Relaxed structures: SrAu2ZrSe4

In SrAu2ZrSe4, every Sr atom was replaced by Ca or Pb. Each began in the structure of SrAu2ZrSe4, and the atoms and the lattice relaxed within its symmetry.

CaAu2ZrSe4 (Imm2), held on the lattice of SrAu2ZrSe4, relaxed in PBE (Quantum ESPRESSO):
{"group": "Imm2", "cell": {"a": 5.215, "b": 5.621, "c": 15.314}, "sites": [["Au", "2a", 0, 0, 0.7564], ["Au", "2b", 0, 0.5, 0.9657], ["Ca", "2b", 0, 0.5, 0.4659], ["Se", "2a", 0, 0, 0.0608], ["Se", "2a", 0, 0, 0.4245], ["Se", "2b", 0, 0.5, 0.2623], ["Se", "2b", 0, 0.5, 0.7561], ["Zr", "2a", 0, 0, 0.2283]]}
